BeHg6Te7 (R3)

The starting structure is that of HgTe (F-43m), with 1/7 of the Hg replaced by Be in one ordered arrangement.

Method
Structure relaxed by PBEsol in the program GPAW. Relaxed separately: the hybrid HSE06 (VASP) and the machine-learned potential PET-OMAD-S.

Computing times, on virtual CPUs of a shared Intel Xeon server
Method | k-points | One run
PBEsol (GPAW) | 3×3×3 | 4.5 min on 2 CPUs
r2SCAN (VASP) | 3×3×3 | not given
HSEsol (VASP) | 2×2×2 | not given
HSE06 (VASP) | 2×2×2 | not given
PET-OMAD-S | n/a | under 1 s on 1 CPU
One run is the wall time to compute the 14-atom cell from scratch, at fixed geometry with those k-points, plus any analysis of its bands, orbitals and charges, which differs between methods. Semilocal runs correct the energies, forces and stresses of HSE06 (VASP) for a coarse k-mesh, and a single run's time leaves them out.

Spin-orbit coupling is left out of the properties listed below, though the crystal holds Hg and Te. The HSE06 k-mesh is coarse, which can put its gap about 0.1 eV off.

Structure
The crystal is trigonal (R3). Its primitive cell in extended XYZ format, in Å:
14
Lattice="5.9593 3.4406 3.679 -5.9593 3.4406 3.679 0 -6.8812 3.679" pbc="T T T"
Be 0 0 6.289
Te 3.44 2.887 3.602
Te -4.221 1.536 3.602
Te 0 0 3.834
Te -1.484 1.799 7.075
Te 2.3 0.386 7.075
Te 0.78 -4.423 3.602
Te -0.816 -2.185 7.075
Hg -2.551 -0.539 2.742
Hg 1.742 -1.94 2.742
Hg 4.2 -1.518 6.2
Hg -3.415 -2.878 6.2
Hg 0.809 2.479 2.742
Hg -0.785 4.396 6.2

Be has 4 Te at 2.45 to 2.46 Å; Hg has 4 Te at 2.80 to 2.83 Å.

Properties
Band gap (eV): PBEsol gives 0.00, HSE06 gives 0.46
Formation energy (eV/atom): PBEsol gives −0.183, HSE06 gives −0.291, PET-OMAD-S gives −0.157
Volume per atom (Å³): PBEsol gives 32.33, HSE06 gives 32.93, PET-OMAD-S gives 32.36
Bulk modulus (GPa): PBEsol gives 44, PET-OMAD-S gives 42
Harmonic-mean electron mass (m_e): HSE06 gives 0.034
Harmonic-mean hole mass (m_e): HSE06 gives 0.09

It has no band gap in PBEsol.

Stability
At 0 K, PBEsol finds no imaginary vibration at the zone centre.